Relaxed structures: Se3S

In Se3S, one S atom in 9 was replaced by As, I or Bi. All runs used one cell of 36 atoms, in which the atoms and the lattice relaxed.

Se3S (P31), relaxed in PBEsol:
{"group": "P3_1", "cell": {"a": 8.184, "c": 4.951}, "sites": [["S", "3a", 0.0609, 0.3335, 0.3334], ["Se", "3a", 0.0471, 0.8341, 0.3246], ["Se", "3a", 0.1679, 0.7133, 0.6756], ["Se", "3a", 0.5442, 0.3334, 0.333]]}

As substituting for S in Se3S (P31), 1 in 9, relaxed in PBEsol:
36
Lattice="4.1219 7.0418 -4.8978 -8.144 -0.0752 -4.9261 -4.0415 7.0518 4.9932" pbc="T T T"
Se -3.07 7.001 -8.135
Se -6.563 4.32 -6.608
S -4.469 7.67 -6.543
Se -6.522 11.356 -6.503
Se -6.551 2.577 -4.872
Se -4.497 5.964 -4.862
Se -6.539 9.615 -4.86
S -0.42 6.307 -4.847
Se -2.428 9.668 -4.799
As -4.908 3.45 -3.253
Se -0.985 3.463 -3.258
Se -7.122 6.976 -3.255
Se 0.975 7.003 -3.314
Se -9.116 3.422 -3.233
Se -3.003 6.909 -3.195
S -9.288 10.508 -3.234
Se -5.027 10.508 -3.23
S -1.134 10.567 -3.175
Se -4.632 1.194 -1.768
Se -6.546 4.34 -1.61
Se -2.464 4.344 -1.585
S -4.449 7.662 -1.596
Se -8.641 7.939 -1.563
Se -6.529 11.426 -1.593
Se -2.523 11.449 -1.598
Se -0.471 7.91 -1.528
Se -4.561 6.079 0.012
S -8.628 6.359 0.046
Se -0.444 13.187 0.04
Se -2.503 2.579 0.08
S -0.387 6.31 0.076
Se -6.52 9.651 0.054
Se -2.508 9.709 0.107
Se -7.231 7.121 1.642
Se -3.091 7.029 1.744
S -4.533 7.735 3.33

I substituting for S in Se3S (P31), 1 in 9, spin-polarized, relaxed in PBEsol:
36
Lattice="4.3053 7.2039 -4.9805 -8.3818 -0.1165 -4.9596 -4.0797 7.0526 4.9413" pbc="T T T"
Se -3.128 7.134 -8.309
Se -6.734 4.23 -6.722
S -4.519 7.915 -6.687
Se -6.555 11.431 -6.651
Se -0.405 7.934 -6.523
Se -7.033 2.427 -5.251
Se -4.589 6.321 -5.076
Se -6.576 9.73 -4.97
S -0.282 6.351 -4.922
Se -2.5 9.856 -4.895
Se 1.153 7.171 -3.366
S -9.432 10.455 -3.388
Se -9.302 3.402 -3.312
Se -0.894 3.522 -3.334
Se -7.279 7.046 -3.309
Se -3.093 7.117 -3.307
Se -5.121 10.632 -3.294
S -1.106 10.676 -3.317
I -5.039 3.62 -3.184
S -4.497 7.812 -1.685
Se -6.631 11.539 -1.67
Se -2.438 11.494 -1.701
Se -2.207 4.479 -1.607
Se -8.884 7.878 -1.619
Se -0.337 7.968 -1.619
Se -6.926 4.426 -1.512
Se -4.6 6.2 -0.098
Se -0.317 13.322 -0.109
Se -2.451 2.72 -0.014
S -8.816 6.279 -0.007
S -0.251 6.389 0.015
Se -2.408 9.744 -0.015
Se -6.639 9.808 0.005
Se -7.363 6.989 1.594
Se -3.129 7.003 1.65
S -4.638 7.641 3.231

Bi substituting for S in Se3S (P31), 1 in 9, relaxed in PBEsol:
36
Lattice="4.1691 7.114 -4.9449 -8.182 -0.0851 -4.9375 -4.0742 7.1215 5.0483" pbc="T T T"
Se -3.067 7.118 -8.23
Se -6.589 4.354 -6.676
S -4.46 7.834 -6.645
Se -6.53 11.407 -6.518
Se -6.732 2.554 -5.039
Se -4.466 6.16 -4.935
Se -6.536 9.694 -4.852
S -0.395 6.307 -4.79
Se -2.43 9.776 -4.806
Bi -4.863 3.545 -3.281
Se -0.892 3.481 -3.268
Se 0.999 7.063 -3.303
Se -9.165 3.438 -3.211
Se -7.164 7.026 -3.202
Se -2.978 6.979 -3.192
S -9.349 10.613 -3.241
Se -5.019 10.603 -3.227
S -1.153 10.672 -3.171
Se -4.639 1.134 -1.743
Se -2.365 4.348 -1.561
S -4.434 7.707 -1.59
Se -6.489 11.547 -1.588
Se -2.531 11.542 -1.59
Se -6.749 4.448 -1.464
Se -8.715 8.026 -1.545
Se -0.44 7.962 -1.503
Se -4.586 6.127 0.013
Se -0.436 13.315 0.032
Se -2.51 2.589 0.105
S -0.363 6.381 0.111
S -8.765 6.479 0.077
Se -6.455 9.764 0.059
Se -2.512 9.806 0.112
Se -7.32 7.166 1.663
Se -3.124 7.052 1.767
S -4.6 7.725 3.329
